Relaxed structures: HfTiMoPd

Biaxial strain was applied to HfTiMoPd in the (001) plane. Positive strain is tensile. The atoms and the rest of the lattice relaxed, so that the only stress is the imposed one.

HfTiMoPd (P4mm), relaxed in PBEsol (VASP):
{"group": "P4mm", "cell": {"a": 3.224, "c": 6.321}, "sites": [["Hf", "1a", 0, 0, 0.9974], ["Mo", "1b", 0.5, 0.5, 0.2559], ["Pd", "1b", 0.5, 0.5, 0.7361], ["Ti", "1a", 0, 0, 0.479]]}

HfTiMoPd (P4mm), relaxed in GAM (VASP):
{"group": "P4mm", "cell": {"a": 3.268, "c": 6.473}, "sites": [["Hf", "1a", 0, 0, 0], ["Mo", "1b", 0.5, 0.5, 0.2558], ["Pd", "1b", 0.5, 0.5, 0.7342], ["Ti", "1a", 0, 0, 0.4784]]}

HfTiMoPd (P4mm), relaxed in SCAN (VASP):
{"group": "P4mm", "cell": {"a": 3.23, "c": 6.346}, "sites": [["Hf", "1a", 0, 0, 0.997], ["Mo", "1b", 0.5, 0.5, 0.2535], ["Pd", "1b", 0.5, 0.5, 0.7378], ["Ti", "1a", 0, 0, 0.48]]}

HfTiMoPd (P4mm), +1.2% biaxial strain in the (001) plane, relaxed in r2SCAN (VASP):
{"group": "P4mm", "cell": {"a": 3.288, "c": 6.329}, "sites": [["Hf", "1a", 0, 0, 0.9972], ["Mo", "1b", 0.5, 0.5, 0.2551], ["Pd", "1b", 0.5, 0.5, 0.7382], ["Ti", "1a", 0, 0, 0.4779]]}

HfTiMoPd (P4mm), +1.2% biaxial strain in the (001) plane, relaxed in PBEsol (VASP):
{"group": "P4mm", "cell": {"a": 3.262, "c": 6.259}, "sites": [["Hf", "1a", 0, 0, 0.997], ["Mo", "1b", 0.5, 0.5, 0.2556], ["Pd", "1b", 0.5, 0.5, 0.7373], ["Ti", "1a", 0, 0, 0.4784]]}

HfTiMoPd (P4mm), +1.2% biaxial strain in the (001) plane, relaxed in GAM (VASP):
{"group": "P4mm", "cell": {"a": 3.307, "c": 6.415}, "sites": [["Hf", "1a", 0, 0, 0.9996], ["Mo", "1b", 0.5, 0.5, 0.2554], ["Pd", "1b", 0.5, 0.5, 0.7352], ["Ti", "1a", 0, 0, 0.4783]]}

HfTiMoPd (P4mm), +1.2% biaxial strain in the (001) plane, relaxed in SCAN (VASP):
{"group": "P4mm", "cell": {"a": 3.269, "c": 6.289}, "sites": [["Hf", "1a", 0, 0, 0.9968], ["Mo", "1b", 0.5, 0.5, 0.2529], ["Pd", "1b", 0.5, 0.5, 0.7384], ["Ti", "1a", 0, 0, 0.4803]]}

HfTiMoPd (P4mm), +2.4% biaxial strain in the (001) plane, relaxed in r2SCAN (VASP):
{"group": "P4mm", "cell": {"a": 3.327, "c": 6.274}, "sites": [["Hf", "1a", 0, 0, 0.9969], ["Mo", "1b", 0.5, 0.5, 0.255], ["Pd", "1b", 0.5, 0.5, 0.7393], ["Ti", "1a", 0, 0, 0.4772]]}

HfTiMoPd (P4mm), +2.4% biaxial strain in the (001) plane, relaxed in PBEsol (VASP):
{"group": "P4mm", "cell": {"a": 3.301, "c": 6.201}, "sites": [["Hf", "1a", 0, 0, 0.9967], ["Mo", "1b", 0.5, 0.5, 0.2554], ["Pd", "1b", 0.5, 0.5, 0.7384], ["Ti", "1a", 0, 0, 0.4779]]}

HfTiMoPd (P4mm), +2.4% biaxial strain in the (001) plane, relaxed in GAM (VASP):
{"group": "P4mm", "cell": {"a": 3.347, "c": 6.359}, "sites": [["Hf", "1a", 0, 0, 0.9992], ["Mo", "1b", 0.5, 0.5, 0.255], ["Pd", "1b", 0.5, 0.5, 0.736], ["Ti", "1a", 0, 0, 0.4781]]}

HfTiMoPd (P4mm), +2.4% biaxial strain in the (001) plane, relaxed in SCAN (VASP):
{"group": "P4mm", "cell": {"a": 3.308, "c": 6.233}, "sites": [["Hf", "1a", 0, 0, 0.9965], ["Mo", "1b", 0.5, 0.5, 0.2527], ["Pd", "1b", 0.5, 0.5, 0.739], ["Ti", "1a", 0, 0, 0.4803]]}

HfTiMoPd (P4mm), +3.6% biaxial strain in the (001) plane, relaxed in r2SCAN (VASP):
{"group": "P4mm", "cell": {"a": 3.366, "c": 6.221}, "sites": [["Hf", "1a", 0, 0, 0.9965], ["Mo", "1b", 0.5, 0.5, 0.255], ["Pd", "1b", 0.5, 0.5, 0.7403], ["Ti", "1a", 0, 0, 0.4767]]}

HfTiMoPd (P4mm), +3.6% biaxial strain in the (001) plane, relaxed in PBEsol (VASP):
{"group": "P4mm", "cell": {"a": 3.34, "c": 6.148}, "sites": [["Hf", "1a", 0, 0, 0.9962], ["Mo", "1b", 0.5, 0.5, 0.2552], ["Pd", "1b", 0.5, 0.5, 0.7394], ["Ti", "1a", 0, 0, 0.4776]]}

HfTiMoPd (P4mm), +3.6% biaxial strain in the (001) plane, relaxed in GAM (VASP):
{"group": "P4mm", "cell": {"a": 3.386, "c": 6.306}, "sites": [["Hf", "1a", 0, 0, 0.9989], ["Mo", "1b", 0.5, 0.5, 0.2547], ["Pd", "1b", 0.5, 0.5, 0.7369], ["Ti", "1a", 0, 0, 0.4779]]}

HfTiMoPd (P4mm), +3.6% biaxial strain in the (001) plane, relaxed in SCAN (VASP):
{"group": "P4mm", "cell": {"a": 3.347, "c": 6.18}, "sites": [["Hf", "1a", 0, 0, 0.9958], ["Mo", "1b", 0.5, 0.5, 0.2535], ["Pd", "1b", 0.5, 0.5, 0.7401], ["Ti", "1a", 0, 0, 0.479]]}

HfTiMoPd (P4mm), +3.6% biaxial strain in the (001) plane, other dimensions held, relaxed in r2SCAN (VASP):
{"group": "P4mm", "cell": {"a": 3.366, "c": 6.387}, "sites": [["Hf", "1a", 0, 0, 0.9975], ["Mo", "1b", 0.5, 0.5, 0.255], ["Pd", "1b", 0.5, 0.5, 0.7407], ["Ti", "1a", 0, 0, 0.4751]]}

HfTiMoPd (P4mm), +3.6% biaxial strain in the (001) plane, other dimensions held, relaxed in PBEsol (VASP):
{"group": "P4mm", "cell": {"a": 3.34, "c": 6.321}, "sites": [["Hf", "1a", 0, 0, 0.9974], ["Mo", "1b", 0.5, 0.5, 0.2555], ["Pd", "1b", 0.5, 0.5, 0.7396], ["Ti", "1a", 0, 0, 0.4759]]}

HfTiMoPd (P4mm), +3.6% biaxial strain in the (001) plane, other dimensions held, relaxed in GAM (VASP):
{"group": "P4mm", "cell": {"a": 3.386, "c": 6.473}, "sites": [["Hf", "1a", 0, 0, 0.0005], ["Mo", "1b", 0.5, 0.5, 0.2548], ["Pd", "1b", 0.5, 0.5, 0.7365], ["Ti", "1a", 0, 0, 0.4767]]}

HfTiMoPd (P4mm), +3.6% biaxial strain in the (001) plane, other dimensions held, relaxed in SCAN (VASP):
{"group": "P4mm", "cell": {"a": 3.347, "c": 6.347}, "sites": [["Hf", "1a", 0, 0, 0.9973], ["Mo", "1b", 0.5, 0.5, 0.2533], ["Pd", "1b", 0.5, 0.5, 0.742], ["Ti", "1a", 0, 0, 0.4758]]}
